KAlS2 (C2/c)

The starting structure is a calculated one, made by putting other elements into a structure from the Materials Project or the Crystallography Open Database and relaxing it with the learned potential PET-OMat.

The geometry is from r2SCAN (our DFT code, 500 eV cutoff) under symmetry constraints. Single-point runs followed with the hybrid HSE06 (our DFT code) and PBEsol+SOC (GPAW). Values from PBEsol (our DFT code) follow a separate relaxation.

Computing times, on virtual CPUs of a shared AMD EPYC server
Method | k-points | One run
r2SCAN (our DFT code) | 4×4×5 | 31 s on 1 CPU
PBEsol (our DFT code) | 4×4×5 | 19 s on 1 CPU
PBEsol+SOC (GPAW) | 4×4×5 | not given
r2SCAN+D3(BJ) (our DFT code) | 4×4×5 | 44 s on 2 CPUs
TPSSh (VASP) | 3×3×3 | not given
HSE06 (our DFT code) | 3×3×3 | 33 s on 1 CPU
HSE06+BSE (VASP) | 4×4×5 | not given
One run is the wall time to compute the 8-atom cell from scratch, at fixed geometry with those k-points, plus any analysis of its bands, orbitals and charges, which differs between methods. The time of a method with +BSE in its name includes its semilocal bands and screening, but not the run whose gap it borrows.

The formation energy's elemental references include the S8 molecule.

{"space_group": "C2/c (No. 15)", "abc_angstrom": [7.818, 10.825, 5.804], "angles": [90, 119.06, 90], "sites": [["Al", "4e", 0, 0.4931, 0.25], ["S", "8f", 0.3146, 0.1083, 0.3692], ["K", "4e", 0, 0.1379, 0.75]]}

K has 6 S at 3.24 to 3.46 Å; Al has 4 S at 2.25 to 2.26 Å.

At 0 K, r2SCAN finds no imaginary vibration at the zone centre.

Property | Method and value
Band gap (eV) | r2SCAN gives 4.06, HSE06 gives 4.52, PBEsol gives 3.39, PBEsol+SOC gives 3.32
Formation energy (eV/atom) | r2SCAN gives −1.513, PBEsol gives −1.295
Volume per atom (Å³) | r2SCAN gives 26.83, PBEsol gives 26.21
Mean static permittivity | r2SCAN gives 7.5, PBEsol gives 8.0
Bulk modulus (GPa) | PBEsol gives 18
Harmonic-mean electron mass (m_e) | r2SCAN gives 0.348, PBEsol gives 0.328, PBEsol+SOC gives 0.332
Long-wavelength refractive index | r2SCAN gives 1.81, PBEsol gives 1.89

In r2SCAN the gap is direct; the valence edge is mainly S p. AK13 in the program VASP disagrees on the harmonic-mean electron mass, giving 1.367 m_e. Excitons were added by the Bethe-Salpeter equation (HSE06+BSE, in VASP), on PBEsol bands moved rigidly to the gap of HSE06. The equation's k-mesh and limited bands can put its refractive index 5% off, or 10% near the absorption edge. HSE06's gap is often 1 to 3 eV too narrow in a wide-gap crystal, and about 1 eV in a thin film, which puts the excitons too low by as much, and an index up to 15% too high. In HSE06+BSE, the mean refractive index at 589 nm is 2.09.